Relaxed structures: Pt2Cu3Al2

In Pt2Cu3Al2, every Al atom was replaced by Ga or Ag. Each began in the structure of Pt2Cu3Al2, and the atoms and the lattice relaxed within its symmetry.

Pt2Cu3Al2 (R3m), relaxed in PBEsol (Quantum ESPRESSO):
{"group": "R3m", "cell": {"a": 2.751, "c": 43.173}, "sites": [["Al", "3a", 0, 0, 0.2853], ["Al", "3a", 0, 0, 0.8585], ["Cu", "3a", 0, 0, 0.4285], ["Cu", "3a", 0, 0, 0.5716], ["Cu", "3a", 0, 0, 0.9978], ["Pt", "3a", 0, 0, 0.1447], ["Pt", "3a", 0, 0, 0.7136]]}

Pt2Cu3Ag2 (R3m), relaxed in PBEsol (Quantum ESPRESSO):
{"group": "R3m", "cell": {"a": 2.725, "c": 45.704}, "sites": [["Ag", "3a", 0, 0, 0.2872], ["Ag", "3a", 0, 0, 0.8584], ["Cu", "3a", 0, 0, 0.0015], ["Cu", "3a", 0, 0, 0.4268], ["Cu", "3a", 0, 0, 0.5726], ["Pt", "3a", 0, 0, 0.1393], ["Pt", "3a", 0, 0, 0.7142]]}

Pt2Cu3Ga2 (R3m), held on the lattice of Pt2Cu3Al2, relaxed in r2SCAN (VASP):
{"group": "R3m", "cell": {"a": 2.767, "c": 43.359}, "sites": [["Cu", "3a", 0, 0, 0.4284], ["Cu", "3a", 0, 0, 0.5718], ["Cu", "3a", 0, 0, 0.998], ["Ga", "3a", 0, 0, 0.2854], ["Ga", "3a", 0, 0, 0.8589], ["Pt", "3a", 0, 0, 0.1439], ["Pt", "3a", 0, 0, 0.7135]]}

Pt2Cu3Ga2 (R3m), held on the lattice of Pt2Cu3Al2, relaxed in PBEsol (Quantum ESPRESSO):
{"group": "R3m", "cell": {"a": 2.751, "c": 43.173}, "sites": [["Cu", "3a", 0, 0, 0.4283], ["Cu", "3a", 0, 0, 0.5719], ["Cu", "3a", 0, 0, 0.9981], ["Ga", "3a", 0, 0, 0.2855], ["Ga", "3a", 0, 0, 0.8589], ["Pt", "3a", 0, 0, 0.1438], ["Pt", "3a", 0, 0, 0.7135]]}
